Relaxed structures: Ir3Rh

In Ir3Rh, one Ir atom in 24 (next to 12 Ir) was replaced by Ni or Cu. All runs used one cell of 32 atoms, in which the atoms and the lattice relaxed.

Ir3Rh (P4/mmm), relaxed in HSE06:
{"group": "P4/mmm", "cell": {"a": 2.696, "c": 7.625}, "sites": [["Ir", "1b", 0, 0, 0.5], ["Ir", "2h", 0.5, 0.5, 0.2508], ["Rh", "1a", 0, 0, 0]]}

Ni substituting for Ir (next to 12 Ir) in Ir3Rh (P4/mmm), 1 in 24, relaxed in r2SCAN:
{"group": "I4/mmm", "cell": {"a": 7.646, "c": 15.307}, "sites": [["Ir", "2b", 0, 0, 0.5], ["Ir", "4c", 0, 0.5, 0], ["Ir", "8h", 0.2497, 0.2497, 0.5], ["Ir", "16n", 0, 0.2481, 0.1233], ["Ir", "16n", 0, 0.2505, 0.3747], ["Ni", "2a", 0, 0, 0], ["Rh", "4d", 0, 0.5, 0.25], ["Rh", "4e", 0, 0, 0.2495], ["Rh", "8f", 0.25, 0.25, 0.25]]}

Ni substituting for Ir (next to 12 Ir) in Ir3Rh (P4/mmm), 1 in 24, relaxed in PBEsol:
{"group": "I4/mmm", "cell": {"a": 7.616, "c": 15.242}, "sites": [["Ir", "2b", 0, 0, 0.5], ["Ir", "4c", 0, 0.5, 0], ["Ir", "8h", 0.2499, 0.2499, 0.5], ["Ir", "16n", 0, 0.2482, 0.1236], ["Ir", "16n", 0, 0.2504, 0.3746], ["Ni", "2a", 0, 0, 0], ["Rh", "4d", 0, 0.5, 0.25], ["Rh", "4e", 0, 0, 0.2495], ["Rh", "8f", 0.25, 0.25, 0.25]]}

Ni substituting for Ir (next to 12 Ir) in Ir3Rh (P4/mmm), 1 in 24, relaxed in HSE06:
{"group": "I4/mmm", "cell": {"a": 7.608, "c": 15.212}, "sites": [["Ir", "2b", 0, 0, 0.5], ["Ir", "4c", 0, 0.5, 0], ["Ir", "8h", 0.2487, 0.2487, 0.5], ["Ir", "16n", 0, 0.248, 0.1232], ["Ir", "16n", 0, 0.2506, 0.3746], ["Ni", "2a", 0, 0, 0], ["Rh", "4d", 0, 0.5, 0.25], ["Rh", "4e", 0, 0, 0.2494], ["Rh", "8f", 0.25, 0.25, 0.25]]}

Cu substituting for Ir (next to 12 Ir) in Ir3Rh (P4/mmm), 1 in 24, relaxed in r2SCAN:
{"group": "I4/mmm", "cell": {"a": 7.652, "c": 15.315}, "sites": [["Cu", "2a", 0, 0, 0], ["Ir", "2b", 0, 0, 0.5], ["Ir", "4c", 0, 0.5, 0], ["Ir", "8h", 0.2485, 0.2485, 0.5], ["Ir", "16n", 0, 0.2489, 0.124], ["Ir", "16n", 0, 0.2507, 0.3745], ["Rh", "4d", 0, 0.5, 0.25], ["Rh", "4e", 0, 0, 0.2493], ["Rh", "8f", 0.25, 0.25, 0.25]]}
